Relaxed structures: Cd6S5Te

One point defect at a time was put into Cd6S5Te: S vacancy (site 3 of 5); S vacancy (site 5 of 5); Cd vacancy (site 1 of 6). The perfect cell has 36 atoms. Its lattice was held, and the atoms relaxed.

Cd6S5Te (Cm), relaxed in r2SCAN:
{"group": "Cm", "cell": {"a": 15.633, "b": 4.249, "c": 10.068, "beta": 105.45}, "sites": [["Cd", "2a", 0.0552, 0.5, 0.1157], ["Cd", "2a", 0.109, 0.5, 0.7512], ["Cd", "2a", 0.2329, 0, 0.4314], ["Cd", "2a", 0.2776, 0, 0.0522], ["Cd", "2a", 0.3856, 0.5, 0.7751], ["Cd", "2a", 0.4387, 0.5, 0.3755], ["S", "2a", 0.1517, 0, 0.1739], ["S", "2a", 0.266, 0.5, 0.9094], ["S", "2a", 0.3227, 0.5, 0.5111], ["S", "2a", 0.4273, 0, 0.2309], ["S", "2a", 0.4784, 0, 0.8558], ["Te", "2a", 0.1009, 0, 0.5718]]}

Cd6S5Te (Cm), relaxed in PBEsol:
{"group": "Cm", "cell": {"a": 15.493, "b": 4.205, "c": 9.977, "beta": 105.48}, "sites": [["Cd", "2a", 0.0553, 0.5, 0.1159], ["Cd", "2a", 0.109, 0.5, 0.7512], ["Cd", "2a", 0.2328, 0, 0.4315], ["Cd", "2a", 0.2774, 0, 0.0521], ["Cd", "2a", 0.3858, 0.5, 0.7751], ["Cd", "2a", 0.4384, 0.5, 0.3754], ["S", "2a", 0.1519, 0, 0.1741], ["S", "2a", 0.266, 0.5, 0.9089], ["S", "2a", 0.3227, 0.5, 0.5114], ["S", "2a", 0.4274, 0, 0.2307], ["S", "2a", 0.4786, 0, 0.856], ["Te", "2a", 0.1007, 0, 0.5715]]}

Cd6S5Te (Cm), relaxed in r2SCAN+D3(BJ)-ATM:
{"group": "Cm", "cell": {"a": 15.568, "b": 4.232, "c": 10.025, "beta": 105.5}, "sites": [["Cd", "2a", 0.0551, 0.5, 0.1158], ["Cd", "2a", 0.1087, 0.5, 0.7516], ["Cd", "2a", 0.2331, 0, 0.431], ["Cd", "2a", 0.2776, 0, 0.0521], ["Cd", "2a", 0.3853, 0.5, 0.7748], ["Cd", "2a", 0.4391, 0.5, 0.3756], ["S", "2a", 0.1516, 0, 0.1736], ["S", "2a", 0.266, 0.5, 0.9095], ["S", "2a", 0.3229, 0.5, 0.5109], ["S", "2a", 0.4274, 0, 0.231], ["S", "2a", 0.478, 0, 0.8558], ["Te", "2a", 0.1014, 0, 0.5721]]}

A neutral S vacancy (site 3 of 5) in Cd6S5Te (Cm), 36-atom cell, relaxed in r2SCAN:
35
Lattice="-2.6588 0 9.7105 -7.8166 -6.3738 0.0185 7.8166 -6.3738 -0.0185" pbc="T T T"
Cd 4.286 -8.498 0.527
Cd -3.609 -6.406 0.548
Cd 4.207 -4.217 0.529
Cd 0.592 -2.125 0.612
Cd 0.611 -10.637 1.153
Cd 0.611 -6.36 1.153
S 1.979 -8.498 1.664
S -5.903 -6.393 1.72
S 1.914 -4.23 1.701
S -1.576 -2.125 2.149
S -1.706 -10.625 2.252
S -1.706 -6.372 2.252
Cd 5.981 -6.394 3.615
Cd -1.835 -4.228 3.633
Cd -1.972 -8.498 3.65
Cd 2.518 -8.498 4.17
Cd -5.434 -6.422 4.228
Cd 2.383 -4.201 4.21
S 3.709 -6.344 4.893
S -4.108 -4.279 4.911
S -4.13 -8.498 4.993
Te 0.084 -8.498 5.524
Te -7.828 -6.572 5.743
Te -0.011 -4.051 5.724
Cd -0.232 -10.651 7.229
Cd -0.232 -6.346 7.229
Cd 3.857 -6.069 7.39
Cd -3.96 -4.554 7.408
Cd -3.91 -8.498 7.568
Cd -0.871 -2.125 7.782
S -2.545 -10.573 8.322
S -2.545 -6.424 8.322
S -6.141 -8.498 8.82
S 1.795 -6.37 8.818
S -6.022 -4.253 8.837

A neutral S vacancy (site 3 of 5) in Cd6S5Te (Cm), 36-atom cell, relaxed in PBEsol:
35
Lattice="-2.6375 0 9.6222 -7.7466 -6.3079 0.0203 7.7466 -6.3079 -0.0203" pbc="T T T"
Cd 4.249 -8.411 0.514
Cd -3.576 -6.339 0.531
Cd 4.17 -4.174 0.511
Cd 0.589 -2.103 0.658
Cd 0.606 -10.524 1.137
Cd 0.606 -6.298 1.137
S 1.965 -8.411 1.649
S -5.848 -6.327 1.705
S 1.899 -4.186 1.685
S -1.566 -2.103 2.136
S -1.692 -10.513 2.223
S -1.692 -6.308 2.223
Cd -1.964 -8.411 3.614
Cd 5.919 -6.32 3.583
Cd -1.828 -4.193 3.603
Cd 2.499 -8.411 4.131
Cd -5.393 -6.35 4.201
Cd 2.353 -4.163 4.181
S -4.1 -8.411 4.947
S 3.674 -6.277 4.852
S -4.072 -4.237 4.873
Te 0.08 -8.411 5.461
Te -7.77 -6.525 5.699
Te -0.023 -3.989 5.679
Cd -0.222 -10.541 7.154
Cd -0.222 -6.28 7.154
Cd 3.864 -6.047 7.339
Cd -3.882 -4.467 7.359
Cd -3.886 -8.411 7.498
Cd -0.915 -2.103 7.717
S -2.515 -10.457 8.243
S -2.515 -6.364 8.243
S -6.121 -8.411 8.716
S 1.786 -6.305 8.728
S -5.961 -4.208 8.748

A neutral S vacancy (site 5 of 5) in Cd6S5Te (Cm), 36-atom cell, relaxed in r2SCAN:
35
Lattice="-2.6588 0 9.7105 -7.8166 -6.3738 0.0185 7.8166 -6.3738 -0.0185" pbc="T T T"
Cd -3.508 -6.32 0.493
Cd 4.308 -4.303 0.474
Cd 1.157 -2.125 0.839
Cd 4.453 -8.498 0.977
Cd 0.506 -10.601 1.164
Cd 0.506 -6.396 1.164
S 1.89 -8.498 1.734
S -5.833 -6.313 1.713
S 1.984 -4.31 1.694
S -1.771 -10.754 2.328
S -1.771 -6.243 2.328
Cd 5.685 -6.872 3.353
Cd -2.132 -3.751 3.371
Cd -2.022 -8.498 3.613
Cd 2.454 -4.281 4.246
Cd 2.332 -8.498 4.265
Cd -5.363 -6.342 4.265
S -4.186 -8.498 4.981
S 3.664 -6.42 4.957
S -4.153 -4.203 4.975
Te -7.929 -6.335 5.4
Te -0.113 -4.288 5.381
Te -0.08 -8.498 5.612
Cd -0.204 -2.125 7.103
Cd -0.274 -10.659 7.344
Cd -0.274 -6.338 7.344
Cd -3.823 -8.498 7.537
Cd 3.95 -6.391 7.525
Cd -3.867 -4.232 7.543
S -2.627 -10.642 8.341
S -2.627 -6.354 8.341
S -2.54 -2.125 8.278
S -6.106 -8.498 8.833
S 1.76 -6.499 8.909
S -6.057 -4.124 8.928

A neutral S vacancy (site 5 of 5) in Cd6S5Te (Cm), 36-atom cell, relaxed in PBEsol:
35
Lattice="-2.6375 0 9.6222 -7.7466 -6.3079 0.0203 7.7466 -6.3079 -0.0203" pbc="T T T"
Cd -3.476 -6.26 0.493
Cd 4.271 -4.254 0.472
Cd 1.145 -2.103 0.828
Cd 4.397 -8.411 0.961
Cd 0.5 -10.496 1.157
Cd 0.5 -6.326 1.157
S 1.871 -8.411 1.722
S -5.775 -6.245 1.701
S 1.972 -4.268 1.681
S -1.754 -10.651 2.316
S -1.754 -6.17 2.316
Cd 5.623 -6.818 3.312
Cd -2.124 -3.695 3.332
Cd -2.007 -8.411 3.582
Cd 2.312 -8.411 4.23
Cd -5.324 -6.278 4.231
Cd 2.422 -4.235 4.21
S -4.15 -8.411 4.939
S 3.631 -6.351 4.912
S -4.115 -4.162 4.932
Te -7.873 -6.265 5.34
Te -0.126 -4.249 5.319
Te -0.081 -8.411 5.561
Cd -0.196 -2.103 7.033
Cd -0.271 -10.553 7.278
Cd -0.271 -6.268 7.278
Cd -3.784 -8.411 7.47
Cd 3.917 -6.325 7.456
Cd -3.83 -4.189 7.476
S -2.513 -2.103 8.192
S -2.6 -10.533 8.268
S -2.6 -6.288 8.268
S -6.045 -8.411 8.747
S 1.745 -6.432 8.827
S -6.001 -4.081 8.847

A neutral Cd vacancy (site 1 of 6) in Cd6S5Te (Cm), 36-atom cell, relaxed in r2SCAN:
35
Lattice="-2.6588 0 9.7105 -7.8166 -6.3738 0.0185 7.8166 -6.3738 -0.0185" pbc="T T T"
Cd -3.625 -6.327 0.48
Cd 4.191 -4.296 0.461
Cd 0.519 -2.125 1.121
Cd 0.562 -10.554 1.161
Cd 0.562 -6.442 1.161
S 1.919 -8.498 1.631
S -5.922 -6.368 1.684
S 1.895 -4.255 1.666
S -1.766 -2.125 2.184
S -1.779 -10.619 2.262
S -1.779 -6.378 2.262
Cd 5.808 -6.432 3.537
Cd -2.005 -8.498 3.646
Cd -2.009 -4.191 3.556
Cd 2.508 -8.498 4.047
Cd 2.51 -4.272 4.137
Cd -5.307 -6.351 4.156
S -4.176 -8.498 4.983
S 3.676 -6.389 4.952
S -4.14 -4.234 4.971
Te 0.058 -8.498 5.548
Te -7.788 -6.309 5.55
Te 0.029 -4.314 5.531
Cd -0.257 -2.125 7.293
Cd -0.215 -10.577 7.471
Cd -3.812 -8.498 7.548
Cd -0.215 -6.42 7.471
Cd 3.927 -6.381 7.541
Cd -3.89 -4.242 7.56
S -2.589 -10.631 8.312
S -2.589 -6.366 8.312
S -2.565 -2.125 8.276
S -6.064 -8.498 8.832
S 1.794 -6.422 8.889
S -6.023 -4.201 8.907

A neutral Cd vacancy (site 1 of 6) in Cd6S5Te (Cm), 36-atom cell, relaxed in PBEsol:
35
Lattice="-2.6375 0 9.6222 -7.7466 -6.3079 0.0203 7.7466 -6.3079 -0.0203" pbc="T T T"
Cd -3.593 -6.26 0.472
Cd 4.154 -4.253 0.452
Cd 0.511 -2.103 1.118
Cd 0.561 -10.437 1.156
Cd 0.561 -6.384 1.156
S 1.94 -8.411 1.594
S 1.88 -4.212 1.649
S -5.867 -6.301 1.67
S -1.774 -2.103 2.137
S -1.76 -10.51 2.24
S -1.76 -6.311 2.24
Cd 5.752 -6.373 3.502
Cd -1.995 -4.14 3.522
Cd -1.996 -8.411 3.615
Cd 2.464 -8.411 4.009
Cd -5.269 -6.283 4.123
Cd 2.478 -4.23 4.102
S -4.145 -8.411 4.942
S 3.638 -6.327 4.908
S -4.108 -4.187 4.928
Te 0.05 -8.411 5.498
Te -7.726 -6.24 5.495
Te 0.02 -4.273 5.474
Cd -0.258 -2.103 7.219
Cd -0.204 -10.474 7.403
Cd -0.204 -6.347 7.403
Cd -3.771 -8.411 7.481
Cd 3.887 -6.312 7.473
Cd -3.86 -4.202 7.493
S -2.561 -10.523 8.24
S -2.561 -6.299 8.24
S -2.544 -2.103 8.204
S -6.008 -8.411 8.746
S 1.78 -6.382 8.827
S -5.966 -4.132 8.847

A neutral Cd vacancy (site 1 of 6) in Cd6S5Te (Cm), 36-atom cell, relaxed in r2SCAN+D3(BJ)-ATM:
35
Lattice="-2.6519 0 9.6682 -7.7841 -6.3486 0.0217 7.7841 -6.3486 -0.0217" pbc="T T T"
Cd -3.61 -6.296 0.477
Cd 4.174 -4.285 0.455
Cd 0.504 -2.116 1.117
Cd 0.564 -10.507 1.156
Cd 0.564 -6.422 1.156
S 1.942 -8.465 1.597
S -5.901 -6.345 1.675
S 1.883 -4.236 1.654
S -1.79 -2.116 2.147
S -1.768 -10.575 2.253
S -1.768 -6.354 2.253
Cd 5.783 -6.413 3.513
Cd -2.001 -4.168 3.535
Cd -2 -8.465 3.634
Cd 2.501 -8.465 4.014
Cd -5.287 -6.323 4.138
Cd 2.497 -4.258 4.117
S 3.66 -6.366 4.931
S -4.164 -8.465 4.964
S -4.124 -4.215 4.953
Te 0.064 -8.465 5.522
Te -7.759 -6.278 5.529
Te 0.025 -4.303 5.507
Cd -0.257 -2.116 7.256
Cd -0.213 -10.532 7.448
Cd -0.213 -6.398 7.448
Cd -3.799 -8.465 7.517
Cd 3.897 -6.36 7.511
Cd -3.887 -4.221 7.533
S -2.557 -2.116 8.237
S -2.586 -10.591 8.274
S -2.586 -6.338 8.274
S -6.04 -8.465 8.798
S 1.783 -6.428 8.876
S -6.001 -4.153 8.897
